Crystal record: Cu2ZnSiS2Se2 (P1)

This crystal was built from Cu2HgSnS2Se2 (C2) by replacing Hg by Zn, then rearranging the Cu and Zn atoms into a pattern of space group P1, then replacing Sn by Si.

Method
VASP relaxed the cell in r2SCAN, with PBE PAW potentials (Si, S, Cu, Zn, Se), a 500 eV cutoff, Gaussian smearing of 0.1 eV. A copy was also relaxed with PBEsol (VASP) and the machine-learned potential PET-OMat-S.

Computing times, on virtual CPUs of a shared AMD EPYC server
Method | k-points | One run
r2SCAN (VASP) | 8×8×7 | 6.5 min on 16 CPUs
PBEsol (VASP) | 8×8×7 | 3.3 min on 8 CPUs
PET-OMat-S | n/a | under 1 s on 1 CPU
One run is the wall time to compute the 8-atom cell from scratch, at fixed geometry with those k-points, plus any analysis of its bands, orbitals and charges, which differs between methods.

The formation energy's elemental references include the S8 molecule.

Structure
The crystal is triclinic (P1). Its primitive cell in JSON:
{"lattice_angstrom": [[0.0009, 5.4114, 0.0011], [-2.4222, 0.0005, 4.837], [5.9384, -2.7045, 0.0137]], "species": ["S", "S", "Zn", "Cu", "Cu", "Se", "Se", "Si"], "fractional": [[0.3627, 0.3868, 0.2364], [0.1212, 0.6225, 0.7639], [0.254, 0.2686, 0.5002], [0.7525, 0.7228, 0.4997], [0.4772, 0.0026, 0.9995], [0.8813, 0.86, 0.2436], [0.6479, 0.1343, 0.7566], [0.0162, 0.5025, 0.0002]]}

Properties
Property | Method and value
Band gap (eV) | r2SCAN gives 1.56, PBEsol gives 1.09
Formation energy (eV/atom) | r2SCAN gives −0.588, PBEsol gives −0.487, PET-OMat-S gives −0.475
Volume per atom (Å³) | r2SCAN gives 19.45, PBEsol gives 19.12, PET-OMat-S gives 19.98
Bulk modulus (GPa) | PET-OMat-S gives 71

In r2SCAN the gap is direct; the valence edge is mainly Cu d.

Stability
At 0 K, PET-OMat-S finds no imaginary vibration in a supercell of 64 atoms.